Relaxed structures: LiVC2O6

In LiVC2O6, every V atom was replaced by Mn or Fe. Each began in the structure of LiVC2O6, and the atoms and the lattice relaxed within its symmetry.

LiVC2O6 (R32), spin-polarized, unstable to distortion according to a learned potential, relaxed in PBE (VASP):
{"group": "R32", "cell": {"a": 4.645, "c": 16.172}, "sites": [["C", "6c", 0, 0, 0.2555], ["Li", "3b", 0, 0, 0.5], ["O", "18f", 0.0305, 0.7374, 0.7455], ["V", "3a", 0, 0, 0]]}
